HfFeGe (P63/mmc)

This crystal was modelled from MnFeGe (P63/mmc) by replacing Mn by Hf.

How was it computed?
Structure relaxed by r2SCAN in the program VASP. Relaxed separately: PBEsol (VASP) and the machine-learned potential MACE-MPA-0.

Computing times, on virtual CPUs of a shared Intel Xeon server
Method | k-points | One run
r2SCAN (VASP) | 10×10×7 | not given
r2SCAN (GPAW) | 10×10×7 | 2.7 min on 8 CPUs
PBEsol (VASP) | 10×10×7 | not given
rSCAN (VASP) | 10×10×7 | not given
MGGAC (VASP) | 10×10×7 | not given
RPA@PBEsol (VASP) | n/a | not given
MACE-MPA-0 | n/a | under 1 s on 1 CPU
PBEsol+DMFT (w2dynamics) | 14×14×8 | not given
One run is the wall time to compute the 6-atom cell from scratch, at fixed geometry with those k-points, plus any analysis of its bands, orbitals and charges, which differs between methods. The RPA's time for a cell covers about twenty starts of its program, on the primitive cell and several k-meshes, which count as one run. DMFT's k-points and times are for primitive cells, which can have fewer atoms, and one run covers its bands and all the iterations of its loop.

A machine-learned potential finds that this structure, once disturbed, distorts and gains at least 159 meV per atom. r2SCAN tends to overstate a metal's moments. The density of states is a broadened average over interpolated bands, and can be 20% or more from the value at the Fermi level itself. Bulk HfFeGe was computed with parallel spins. At its relaxed geometry under PBEsol, the lower of two antiparallel starts ends within 15 meV per magnetic atom, so the true order is left open. That test may not hold for r2SCAN, which finds much larger moments.

Where are the atoms?
The crystal is hexagonal (P63/mmc). Its primitive cell in extended XYZ format, in Å:
6
Lattice="4.2094 0 0 -2.1047 3.6454 0 0 0 6.1692" pbc="T T T"
Hf 0 0 0
Hf 0 0 3.085
Fe 0 2.43 1.542
Fe 2.105 1.215 4.627
Ge 0 2.43 4.627
Ge 2.105 1.215 1.542

What is known of its stability?
At 0 K, MACE-MPA-0 finds it unstable, with imaginary vibration at the zone centre (down to 93i cm⁻¹). The RPA's numerical error is about 5 meV per atom in a crystal with a clear gap and 15 in one without (40 in a magnetic metal), or at times three times that, so it doesn't resolve smaller differences. Its formation energies count from magnetic elements whose own energies can be 0.1 to 0.2 eV per atom off. In RPA@PBEsol (VASP), at the r2SCAN geometry and so with some strain energy, this crystal's formation energy from the elements is −0.376 eV/atom.

What does the calculation predict?
Property | r2SCAN | PBEsol | MACE-MPA-0
Formation energy (eV/atom) | −0.304 | −0.481 | −0.400
Spin moment per atom (μB) | 0.76 | 0.05 | n/a
Volume per atom (Å³) | 15.78 | 14.79 | 15.56
Bulk modulus (GPa) | n/a | n/a | 129
Density of states at E_F (states/eV per atom) | 1.03 | 0.83 | n/a

It has no band gap in r2SCAN, and the states at the Fermi level are mainly Fe d. Dynamical mean-field theory (PBEsol+DMFT in w2dynamics; U = 6.6 eV and J = 0.82 eV on Fe d) describes the paramagnet at 600 K. Such results depend on U and J. The paramagnet is a Fermi liquid. It has a mass enhancement of 1.7 and unscreened d moments of up to 0.7 μB.

What has been measured?
A sample of this composition has been made, with a cell that fits P-62m (Stein et al., 2019).